Relaxed structures: Ru5Ni2Ge4

In Ru5Ni2Ge4, every Ge atom was replaced by Si or Sn. Each began in the structure of Ru5Ni2Ge4, and the atoms and the lattice relaxed within its symmetry.

Ru5Ni2Si4 (P3m1), relaxed in PBEsol (VASP):
{"group": "P3m1", "cell": {"a": 3.991, "c": 10.297}, "sites": [["Ni", "1a", 0, 0, 0.3664], ["Ni", "1b", "1/3", "2/3", 0.2757], ["Ru", "1a", 0, 0, 0.1285], ["Ru", "1a", 0, 0, 0.6191], ["Ru", "1a", 0, 0, 0.8889], ["Ru", "1b", "1/3", "2/3", 0.7808], ["Ru", "1c", "2/3", "1/3", 0.4597], ["Si", "1b", "1/3", "2/3", 0.0181], ["Si", "1b", "1/3", "2/3", 0.5214], ["Si", "1c", "2/3", "1/3", 0.2236], ["Si", "1c", "2/3", "1/3", 0.7179]]}

Ru5Ni2Sn4 (P3m1), spin-polarized, relaxed in PBEsol (VASP):
{"group": "P3m1", "cell": {"a": 4.328, "c": 10.74}, "sites": [["Ni", "1a", 0, 0, 0.3668], ["Ni", "1b", "1/3", "2/3", 0.2798], ["Ru", "1a", 0, 0, 0.1258], ["Ru", "1a", 0, 0, 0.6189], ["Ru", "1a", 0, 0, 0.8828], ["Ru", "1b", "1/3", "2/3", 0.7822], ["Ru", "1c", "2/3", "1/3", 0.4572], ["Sn", "1b", "1/3", "2/3", 0.021], ["Sn", "1b", "1/3", "2/3", 0.5205], ["Sn", "1c", "2/3", "1/3", 0.2167], ["Sn", "1c", "2/3", "1/3", 0.7283]]}

Ru5Ni2Si4 (P3m1), held on the lattice of Ru5Ni2Ge4, spin-polarized, relaxed in r2SCAN (VASP):
{"group": "P3m1", "cell": {"a": 4.096, "c": 10.518}, "sites": [["Ni", "1a", 0, 0, 0.3648], ["Ni", "1b", "1/3", "2/3", 0.2719], ["Ru", "1a", 0, 0, 0.1256], ["Ru", "1a", 0, 0, 0.6196], ["Ru", "1a", 0, 0, 0.8877], ["Ru", "1b", "1/3", "2/3", 0.7852], ["Ru", "1c", "2/3", "1/3", 0.4617], ["Si", "1b", "1/3", "2/3", 0.0221], ["Si", "1b", "1/3", "2/3", 0.5182], ["Si", "1c", "2/3", "1/3", 0.2282], ["Si", "1c", "2/3", "1/3", 0.715]]}

Ru5Ni2Si4 (P3m1), held on the lattice of Ru5Ni2Ge4, spin-polarized, relaxed in PBEsol (VASP):
{"group": "P3m1", "cell": {"a": 4.087, "c": 10.432}, "sites": [["Ni", "1a", 0, 0, 0.3666], ["Ni", "1b", "1/3", "2/3", 0.2742], ["Ru", "1a", 0, 0, 0.1277], ["Ru", "1a", 0, 0, 0.6191], ["Ru", "1a", 0, 0, 0.888], ["Ru", "1b", "1/3", "2/3", 0.7803], ["Ru", "1c", "2/3", "1/3", 0.4614], ["Si", "1b", "1/3", "2/3", 0.0169], ["Si", "1b", "1/3", "2/3", 0.5209], ["Si", "1c", "2/3", "1/3", 0.2263], ["Si", "1c", "2/3", "1/3", 0.7185]]}
